Monoclinic PtPdCo2SiGe3 from first principles

This crystal was modelled from PtPdNi2Si4 (Pm; itself made from PtSi by substitution) by replacing Ni by Co, then replacing 75% of the Si by Ge in an ordered pattern.

Structure relaxed by PBE in a DFT program. Relaxed separately: the machine-learned potential MACE-MPA-0.

Computing times, on virtual CPUs of a shared Intel Xeon (Granite Rapids) server
Method | k-points | One run
PBE | 7×11×7 | 2.9 min on 2 CPUs
MACE-MPA-0 | n/a | under 1 s on 1 CPU
One run is the wall time to compute the 8-atom cell from scratch, at fixed geometry with those k-points, plus any analysis of its bands, orbitals and charges, which differs between methods.

The density of states is a broadened average over interpolated bands, and can be 20% or more from the value at the Fermi level itself. The properties listed below are for a state with no moment on Co.

Property | Method and value
Formation energy (eV/atom) | PBE gives −0.404, MACE-MPA-0 gives −0.412
Volume per atom (Å³) | PBE gives 14.56, MACE-MPA-0 gives 14.51
Bulk modulus (GPa) | MACE-MPA-0 gives 149
Density of states within 0.4 eV of E_F (states/eV per atom) | PBE gives 0.36

It has no band gap in PBE.

At 0 K, MACE-MPA-0 finds no imaginary vibration in a supercell of 64 atoms. Its PBE energy of mixing from PtPdCo2Si4 and PtPdCo2Ge4 in the Pm structure is +8 meV/atom.

The crystal is monoclinic (Pm). Its primitive cell in JSON:
{"lattice_angstrom": [[0.0, -0.0662, 5.4071], [3.5267, 0.0, 0.0], [0.0, 6.1065, 0.0089]], "species": ["Ge", "Ge", "Ge", "Si", "Co", "Co", "Pd", "Pt"], "fractional": [[0.7154, 0.0, 0.079], [0.2795, 0.5, 0.9182], [0.163, 0.0, 0.4207], [0.8334, 0.5, 0.583], [0.0005, 0.0, 0.7941], [0.9954, 0.5, 0.2048], [0.5095, 0.0, 0.6958], [0.5033, 0.5, 0.3044]]}